Pb5S2Se3 (I4/mmm)

The starting structure is that of PbSe (Fm-3m), with 2/5 of the Se replaced by S in one ordered arrangement.

The geometry is from PBEsol (VASP, 450 eV cutoff) under symmetry constraints. Values from the machine-learned potential MACE-MPA-0 follow a separate relaxation.

Computing times, on virtual CPUs of a shared server
Method | k-points | One run
PBEsol (VASP) | 6×6×6 | 4.1 min on 1 CPU
MACE-MPA-0 | n/a | under 1 s on 1 CPU
One run is the wall time to compute the 10-atom cell from scratch, at fixed geometry with those k-points, plus any analysis of its bands, orbitals and charges, which differs between methods.

Spin-orbit coupling is left out of the properties listed below, though the crystal holds Pb. The formation energy's elemental references include the S8 molecule.

The crystal is tetragonal, I4/mmm (No. 139), with a = 4.263 Å, c = 30.104 Å. Its sites are S 4e (0, 0, 0.2993); Se 4e (0, 0, 0.1013), 2b (0, 0, 1/2); Pb 4e (0, 0, 0.2022), 4e (0, 0, 0.3977), 2a (0, 0, 0).

Property | PBEsol | MACE-MPA-0
Band gap (eV) | 0.16 | n/a
Formation energy (eV/atom) | −0.538 | −0.559
Volume per atom (Å³) | 27.36 | 29.09
Bulk modulus (GPa) | 56 | n/a
Shear modulus (GPa) | 31 | n/a
Debye temperature from elasticity (K) | 215 | n/a
Highest TO phonon at Γ (cm⁻¹) | 191 | 221

The PBEsol gap is so narrow that the bands may be crossed or inverted.

The polar vibrations of monochalcogenides of Ge, Sn or Pb are sensitive to the pseudopotential, the basis and, with a narrow gap or none, the k-mesh. Under one functional, two programs can differ on them by tens of cm⁻¹, and even on whether the cell is stable, so a difference between methods needn't come from the functional. At 0 K, PBEsol finds no imaginary vibration at the zone centre, though MACE-MPA-0 finds it unstable, with imaginary vibration at the zone centre (down to 46i cm⁻¹).